Relaxed structures: Al2B4N3P3

In Al2B4N3P3, every P atom was replaced by As or Sb. Each began in the structure of Al2B4N3P3, and the atoms and the lattice relaxed within its symmetry.

Al2B4N3P3 (Amm2), unstable to distortion according to a learned potential, relaxed in r2SCAN+rVV10 (VASP):
{"group": "Amm2", "cell": {"a": 6.772, "b": 3.084, "c": 16.129}, "sites": [["Al", "2a", 0, 0, 0.608], ["Al", "2b", 0.5, 0, 0.7405], ["B", "2a", 0, 0, 0.2706], ["B", "2a", 0, 0, 0.9572], ["B", "2b", 0.5, 0, 0.0478], ["B", "2b", 0.5, 0, 0.3783], ["N", "2a", 0, 0, 0.0475], ["N", "2a", 0, 0, 0.7266], ["N", "2b", 0.5, 0, 0.2909], ["P", "2a", 0, 0, 0.3897], ["P", "2b", 0.5, 0, 0.6051], ["P", "2b", 0.5, 0, 0.938]]}

Al2B4N3P3 (Amm2), unstable to distortion according to a learned potential, relaxed in rev-vdW-DF2 (VASP):
{"group": "Amm2", "cell": {"a": 6.646, "b": 3.097, "c": 16.21}, "sites": [["Al", "2a", 0, 0, 0.6085], ["Al", "2b", 0.5, 0, 0.7398], ["B", "2a", 0, 0, 0.2714], ["B", "2a", 0, 0, 0.9575], ["B", "2b", 0.5, 0, 0.0471], ["B", "2b", 0.5, 0, 0.3779], ["N", "2a", 0, 0, 0.0475], ["N", "2a", 0, 0, 0.7276], ["N", "2b", 0.5, 0, 0.2907], ["P", "2a", 0, 0, 0.3902], ["P", "2b", 0.5, 0, 0.6044], ["P", "2b", 0.5, 0, 0.9375]]}

Al2B4N3P3 (Amm2), unstable to distortion according to a learned potential, relaxed in LDA (CP2K):
{"group": "Amm2", "cell": {"a": 6.484, "b": 3.062, "c": 16.051}, "sites": [["Al", "2a", 0, 0, 0.6085], ["Al", "2b", 0.5, 0, 0.7399], ["B", "2a", 0, 0, 0.271], ["B", "2a", 0, 0, 0.9574], ["B", "2b", 0.5, 0, 0.0473], ["B", "2b", 0.5, 0, 0.3779], ["N", "2a", 0, 0, 0.0477], ["N", "2a", 0, 0, 0.7278], ["N", "2b", 0.5, 0, 0.2903], ["P", "2a", 0, 0, 0.3899], ["P", "2b", 0.5, 0, 0.6046], ["P", "2b", 0.5, 0, 0.9376]]}

Al2B4N3As3 (Amm2), unstable to distortion according to a learned potential, relaxed in rev-vdW-DF2 (VASP):
{"group": "Amm2", "cell": {"a": 6.813, "b": 3.194, "c": 16.652}, "sites": [["Al", "2a", 0, 0, 0.6095], ["Al", "2b", 0.5, 0, 0.742], ["As", "2a", 0, 0, 0.3916], ["As", "2b", 0.5, 0, 0.6064], ["As", "2b", 0.5, 0, 0.9347], ["B", "2a", 0, 0, 0.2687], ["B", "2a", 0, 0, 0.9639], ["B", "2b", 0.5, 0, 0.0463], ["B", "2b", 0.5, 0, 0.3722], ["N", "2a", 0, 0, 0.0511], ["N", "2a", 0, 0, 0.726], ["N", "2b", 0.5, 0, 0.2877]]}

Al2B4N3As3 (Amm2), unstable to distortion according to a learned potential, relaxed in LDA (CP2K):
{"group": "Amm2", "cell": {"a": 6.591, "b": 3.147, "c": 16.441}, "sites": [["Al", "2a", 0, 0, 0.61], ["Al", "2b", 0.5, 0, 0.7416], ["As", "2a", 0, 0, 0.3918], ["As", "2b", 0.5, 0, 0.6059], ["As", "2b", 0.5, 0, 0.9345], ["B", "2a", 0, 0, 0.269], ["B", "2a", 0, 0, 0.9636], ["B", "2b", 0.5, 0, 0.0459], ["B", "2b", 0.5, 0, 0.3723], ["N", "2a", 0, 0, 0.0514], ["N", "2a", 0, 0, 0.727], ["N", "2b", 0.5, 0, 0.2871]]}

Al2B4N3Sb3 (Amm2), unstable to distortion according to a learned potential, relaxed in rev-vdW-DF2 (VASP) (doubtful: it relaxed to a cell whose proportions differ from the given one's by over 8%):
{"group": "Amm2", "cell": {"a": 6.299, "b": 3.409, "c": 17.941}, "sites": [["Al", "2a", 0, 0, 0.6326], ["Al", "2b", 0.5, 0, 0.7267], ["B", "2a", 0, 0, 0.0021], ["B", "2a", 0, 0, 0.2754], ["B", "2b", 0.5, 0, 0.0247], ["B", "2b", 0.5, 0, 0.3408], ["N", "2a", 0, 0, 0.08], ["N", "2a", 0, 0, 0.7416], ["N", "2b", 0.5, 0, 0.2624], ["Sb", "2a", 0, 0, 0.4139], ["Sb", "2b", 0.5, 0, 0.5894], ["Sb", "2b", 0.5, 0, 0.9105]]}

Al2B4N3Sb3 (Amm2), unstable to distortion according to a learned potential, relaxed in LDA (CP2K):
{"group": "Amm2", "cell": {"a": 6.398, "b": 3.362, "c": 17.451}, "sites": [["Al", "2a", 0, 0, 0.6308], ["Al", "2b", 0.5, 0, 0.7279], ["B", "2a", 0, 0, 0.2799], ["B", "2a", 0, 0, 0.9963], ["B", "2b", 0.5, 0, 0.0259], ["B", "2b", 0.5, 0, 0.3424], ["N", "2a", 0, 0, 0.0776], ["N", "2a", 0, 0, 0.7421], ["N", "2b", 0.5, 0, 0.2622], ["Sb", "2a", 0, 0, 0.4136], ["Sb", "2b", 0.5, 0, 0.5902], ["Sb", "2b", 0.5, 0, 0.9111]]}

Al2B4N3As3 (Amm2), held on the lattice of Al2B4N3P3, relaxed in r2SCAN+rVV10 (VASP):
{"group": "Amm2", "cell": {"a": 6.768, "b": 3.084, "c": 16.128}, "sites": [["Al", "2a", 0, 0, 0.3908], ["Al", "2b", 0.5, 0, 0.2572], ["As", "2a", 0, 0, 0.6106], ["As", "2b", 0.5, 0, 0.0637], ["As", "2b", 0.5, 0, 0.3917], ["B", "2a", 0, 0, 0.0382], ["B", "2a", 0, 0, 0.7334], ["B", "2b", 0.5, 0, 0.6263], ["B", "2b", 0.5, 0, 0.9521], ["N", "2a", 0, 0, 0.2748], ["N", "2a", 0, 0, 0.9493], ["N", "2b", 0.5, 0, 0.7119]]}

Al2B4N3As3 (Amm2), held on the lattice of Al2B4N3P3, relaxed in rev-vdW-DF2 (VASP):
{"group": "Amm2", "cell": {"a": 6.642, "b": 3.097, "c": 16.21}, "sites": [["Al", "2a", 0, 0, 0.6107], ["Al", "2b", 0.5, 0, 0.7412], ["As", "2a", 0, 0, 0.3907], ["As", "2b", 0.5, 0, 0.6068], ["As", "2b", 0.5, 0, 0.9348], ["B", "2a", 0, 0, 0.268], ["B", "2a", 0, 0, 0.9634], ["B", "2b", 0.5, 0, 0.0464], ["B", "2b", 0.5, 0, 0.3722], ["N", "2a", 0, 0, 0.0519], ["N", "2a", 0, 0, 0.727], ["N", "2b", 0.5, 0, 0.2868]]}

Al2B4N3As3 (Amm2), held on the lattice of Al2B4N3P3, relaxed in LDA (CP2K):
{"group": "Amm2", "cell": {"a": 6.483, "b": 3.062, "c": 16.051}, "sites": [["Al", "2a", 0, 0, 0.6109], ["Al", "2b", 0.5, 0, 0.741], ["As", "2a", 0, 0, 0.3909], ["As", "2b", 0.5, 0, 0.6064], ["As", "2b", 0.5, 0, 0.9348], ["B", "2a", 0, 0, 0.2682], ["B", "2a", 0, 0, 0.9632], ["B", "2b", 0.5, 0, 0.0462], ["B", "2b", 0.5, 0, 0.3723], ["N", "2a", 0, 0, 0.0521], ["N", "2a", 0, 0, 0.7276], ["N", "2b", 0.5, 0, 0.2864]]}
